Relaxed structures: FePTe3

A uniaxial stress strained a sheet of FePTe3 in its plane, at right angles to a shortest lattice vector. Positive strain is tensile. The atoms and the rest of the lattice relaxed, so that the only stress is the imposed one.

A sheet of FePTe3, relaxed in LDA (VASP):
10
Lattice="0 6.5506 0 -5.673 -3.2753 0 0 0 15.9635" pbc="T T F"
Te -3.48 -2.009 6.507
Te -2.193 1.266 6.507
Te 0 4.019 6.507
P 0 0 6.908
Fe -3.782 0 7.982
Fe -1.891 3.275 7.982
P 0 0 9.056
Te -2.193 -1.266 9.456
Te -3.48 2.009 9.456
Te 0 2.532 9.456

A sheet of FePTe3, +1% uniaxial strain in its plane, at right angles to a shortest lattice vector, relaxed in LDA (VASP):
10
Lattice="0 6.5282 0 -5.7282 -3.2641 0 0 0 15.9635" pbc="T T F"
Te -2.215 1.257 6.511
Te 0 4.006 6.512
Te -3.513 4.521 6.511
P 0 0.002 6.908
Fe -3.817 0 7.982
Fe -1.911 3.264 7.982
P 0 6.526 9.056
Te -2.215 -1.257 9.452
Te -3.513 2.007 9.452
Te 0 2.522 9.451

A sheet of FePTe3, +2% uniaxial strain in its plane, at right angles to a shortest lattice vector, relaxed in LDA (VASP):
10
Lattice="0 6.506 0 -5.7849 -3.253 0 0 0 15.9635" pbc="T T F"
Te -2.239 1.249 6.515
Te 0 3.993 6.517
Te -3.546 4.502 6.515
P 0 0.004 6.908
Fe -3.854 0 7.982
Fe -1.931 3.253 7.982
P 0 6.502 9.056
Te -2.239 -1.249 9.449
Te -3.546 2.004 9.449
Te 0 2.513 9.447

A sheet of FePTe3, +4% uniaxial strain in its plane, at right angles to a shortest lattice vector, relaxed in LDA (VASP):
10
Lattice="0 6.4613 0 -5.8983 -3.2307 0 0 0 15.9635" pbc="T T F"
Te -2.288 1.232 6.523
Te 0 3.966 6.525
Te -3.61 4.463 6.523
P 0 0.009 6.907
Fe -3.927 0 7.982
Fe -1.971 3.231 7.982
P 0 6.452 9.057
Te -2.288 -1.232 9.441
Te -3.61 1.999 9.441
Te 0 2.496 9.439

A sheet of FePTe3, +4% uniaxial strain in its plane, at right angles to a shortest lattice vector, other dimensions held, relaxed in LDA (VASP):
10
Lattice="0 6.5488 0 -5.8983 -3.2744 0 0 0 15.9635" pbc="T T F"
Te -2.283 1.253 6.532
Te 0 4.028 6.534
Te -3.615 4.527 6.532
P 0 0.007 6.907
Fe -3.927 0 7.982
Fe -1.971 3.274 7.982
P 0 6.542 9.056
Te -2.283 -1.253 9.432
Te -3.615 2.021 9.432
Te 0 2.521 9.43
